Relaxed structures: RbN3

Hydrostatic pressure was applied to RbN3. The atoms and the lattice relaxed at each pressure.

RbN3 (P4/mmm), relaxed in SCAN (GPAW):
{"group": "P4/mmm", "cell": {"a": 3.697, "c": 5.577}, "sites": [["N", "1a", 0, 0, 0], ["N", "2g", 0, 0, 0.2105], ["Rb", "1d", 0.5, 0.5, 0.5]]}

RbN3 (P4/mmm), relaxed in LDA (CP2K):
{"group": "P4/mmm", "cell": {"a": 3.603, "c": 5.463}, "sites": [["N", "1a", 0, 0, 0], ["N", "2g", 0, 0, 0.2176], ["Rb", "1d", 0.5, 0.5, 0.5]]}

RbN3 (P4/mmm), at 4 GPa, relaxed in r2SCAN (VASP):
{"group": "P4/mmm", "cell": {"a": 3.514, "c": 5.502}, "sites": [["N", "1a", 0, 0, 0], ["N", "2g", 0, 0, 0.2142], ["Rb", "1d", 0.5, 0.5, 0.5]]}

RbN3 (P4/mmm), at 4 GPa, relaxed in PBEsol (Quantum ESPRESSO):
{"group": "P4/mmm", "cell": {"a": 3.488, "c": 5.455}, "sites": [["N", "1a", 0, 0, 0], ["N", "2g", 0, 0, 0.2165], ["Rb", "1d", 0.5, 0.5, 0.5]]}

RbN3 (P4/mmm), at 4 GPa, relaxed in SCAN (GPAW):
{"group": "P4/mmm", "cell": {"a": 3.491, "c": 5.479}, "sites": [["N", "1a", 0, 0, 0], ["N", "2g", 0, 0, 0.2137], ["Rb", "1d", 0.5, 0.5, 0.5]]}

RbN3 (P4/mmm), at 4 GPa, relaxed in LDA (CP2K):
{"group": "P4/mmm", "cell": {"a": 3.42, "c": 5.413}, "sites": [["N", "1a", 0, 0, 0], ["N", "2g", 0, 0, 0.2189], ["Rb", "1d", 0.5, 0.5, 0.5]]}

RbN3 (P4/mmm), at 8 GPa, relaxed in r2SCAN (VASP):
{"group": "P4/mmm", "cell": {"a": 3.373, "c": 5.485}, "sites": [["N", "1a", 0, 0, 0], ["N", "2g", 0, 0, 0.2143], ["Rb", "1d", 0.5, 0.5, 0.5]]}

RbN3 (P4/mmm), at 8 GPa, relaxed in PBEsol (Quantum ESPRESSO):
{"group": "P4/mmm", "cell": {"a": 3.347, "c": 5.433}, "sites": [["N", "1a", 0, 0, 0], ["N", "2g", 0, 0, 0.2168], ["Rb", "1d", 0.5, 0.5, 0.5]]}

RbN3 (P4/mmm), at 8 GPa, relaxed in SCAN (GPAW):
{"group": "P4/mmm", "cell": {"a": 3.356, "c": 5.472}, "sites": [["N", "1a", 0, 0, 0], ["N", "2g", 0, 0, 0.2134], ["Rb", "1d", 0.5, 0.5, 0.5]]}

RbN3 (P4/mmm), at 8 GPa, relaxed in LDA (CP2K):
{"group": "P4/mmm", "cell": {"a": 3.297, "c": 5.402}, "sites": [["N", "1a", 0, 0, 0], ["N", "2g", 0, 0, 0.2187], ["Rb", "1d", 0.5, 0.5, 0.5]]}

RbN3 (P4/mmm), at 12 GPa, relaxed in r2SCAN (VASP):
{"group": "P4/mmm", "cell": {"a": 3.268, "c": 5.486}, "sites": [["N", "1a", 0, 0, 0], ["N", "2g", 0, 0, 0.2138], ["Rb", "1d", 0.5, 0.5, 0.5]]}

RbN3 (P4/mmm), at 12 GPa, relaxed in PBEsol (Quantum ESPRESSO):
{"group": "P4/mmm", "cell": {"a": 3.24, "c": 5.434}, "sites": [["N", "1a", 0, 0, 0], ["N", "2g", 0, 0, 0.2163], ["Rb", "1d", 0.5, 0.5, 0.5]]}

RbN3 (P4/mmm), at 12 GPa, relaxed in SCAN (GPAW):
{"group": "P4/mmm", "cell": {"a": 3.252, "c": 5.48}, "sites": [["N", "1a", 0, 0, 0], ["N", "2g", 0, 0, 0.2126], ["Rb", "1d", 0.5, 0.5, 0.5]]}

RbN3 (P4/mmm), at 12 GPa, relaxed in LDA (CP2K):
{"group": "P4/mmm", "cell": {"a": 3.201, "c": 5.41}, "sites": [["N", "1a", 0, 0, 0], ["N", "2g", 0, 0, 0.2178], ["Rb", "1d", 0.5, 0.5, 0.5]]}
